Relaxed structures: HfSnO4

In HfSnO4, every Sn atom was replaced by Si, Ti, Zr or Pb. Each began in the structure of HfSnO4, and the atoms and the lattice relaxed within its symmetry.

HfSnO4 (Cmmm), relaxed in HSE06 (VASP):
{"group": "Cmmm", "cell": {"a": 6.76, "b": 6.809, "c": 3.19}, "sites": [["Hf", "2c", 0, 0.5, 0.5], ["O", "4g", 0.1948, 0.5, 0], ["O", "4j", 0, 0.1941, 0.5], ["Sn", "2a", 0, 0, 0]]}

HfSnO4 (Cmmm), relaxed in TM (VASP):
{"group": "Cmmm", "cell": {"a": 6.788, "b": 6.84, "c": 3.21}, "sites": [["Hf", "2c", 0, 0.5, 0.5], ["O", "4g", 0.1942, 0.5, 0], ["O", "4j", 0, 0.1953, 0.5], ["Sn", "2a", 0, 0, 0]]}

HfSiO4 (Cmmm), relaxed in HSE06 (VASP):
{"group": "Cmmm", "cell": {"a": 6.297, "b": 6.492, "c": 2.945}, "sites": [["Hf", "2c", 0, 0.5, 0.5], ["O", "4g", 0.2212, 0.5, 0], ["O", "4j", 0, 0.1782, 0.5], ["Si", "2a", 0, 0, 0]]}

HfSiO4 (Cmmm), relaxed in TM (VASP):
{"group": "Cmmm", "cell": {"a": 6.338, "b": 6.515, "c": 2.95}, "sites": [["Hf", "2c", 0, 0.5, 0.5], ["O", "4g", 0.2214, 0.5, 0], ["O", "4j", 0, 0.1787, 0.5], ["Si", "2a", 0, 0, 0]]}

HfTiO4 (Cmmm), unstable to distortion according to a learned potential, relaxed in TM (VASP):
{"group": "Cmmm", "cell": {"a": 6.642, "b": 6.695, "c": 3.103}, "sites": [["Hf", "2c", 0, 0.5, 0.5], ["O", "4g", 0.2041, 0.5, 0], ["O", "4j", 0, 0.1882, 0.5], ["Ti", "2a", 0, 0, 0]]}

HfZrO4 (Cmmm), relaxed in TM (VASP):
{"group": "Cmmm", "cell": {"a": 6.853, "b": 6.868, "c": 3.237}, "sites": [["Hf", "2c", 0, 0.5, 0.5], ["O", "4h", 0.1966, 0, 0.5], ["O", "4i", 0, 0.307, 0], ["Zr", "2a", 0, 0, 0]]}

HfPbO4 (Cmmm), relaxed in HSE06 (VASP):
{"group": "Cmmm", "cell": {"a": 6.925, "b": 6.946, "c": 3.266}, "sites": [["Hf", "2c", 0, 0.5, 0.5], ["O", "4g", 0.1867, 0.5, 0], ["O", "4j", 0, 0.2008, 0.5], ["Pb", "2a", 0, 0, 0]]}

HfPbO4 (Cmmm), relaxed in PBEsol (VASP):
{"group": "Cmmm", "cell": {"a": 6.949, "b": 6.977, "c": 3.274}, "sites": [["Hf", "2c", 0, 0.5, 0.5], ["O", "4g", 0.1852, 0.5, 0], ["O", "4j", 0, 0.2028, 0.5], ["Pb", "2a", 0, 0, 0]]}

HfPbO4 (Cmmm), relaxed in TM (VASP):
{"group": "Cmmm", "cell": {"a": 6.965, "b": 6.996, "c": 3.292}, "sites": [["Hf", "2c", 0, 0.5, 0.5], ["O", "4g", 0.1854, 0.5, 0], ["O", "4j", 0, 0.2029, 0.5], ["Pb", "2a", 0, 0, 0]]}

HfPbO4 (Cmmm), held on the lattice of HfSnO4, relaxed in HSE06 (VASP):
{"group": "Cmmm", "cell": {"a": 6.76, "b": 6.81, "c": 3.19}, "sites": [["Hf", "2c", 0, 0.5, 0.5], ["O", "4g", 0.1892, 0.5, 0], ["O", "4j", 0, 0.2017, 0.5], ["Pb", "2a", 0, 0, 0]]}

HfPbO4 (Cmmm), held on the lattice of HfSnO4, relaxed in PBEsol (VASP):
{"group": "Cmmm", "cell": {"a": 6.774, "b": 6.825, "c": 3.195}, "sites": [["Hf", "2c", 0, 0.5, 0.5], ["O", "4g", 0.1881, 0.5, 0], ["O", "4j", 0, 0.2033, 0.5], ["Pb", "2a", 0, 0, 0]]}

HfPbO4 (Cmmm), held on the lattice of HfSnO4, relaxed in TM (VASP):
{"group": "Cmmm", "cell": {"a": 6.788, "b": 6.84, "c": 3.21}, "sites": [["Hf", "2c", 0, 0.5, 0.5], ["O", "4g", 0.1882, 0.5, 0], ["O", "4j", 0, 0.2034, 0.5], ["Pb", "2a", 0, 0, 0]]}
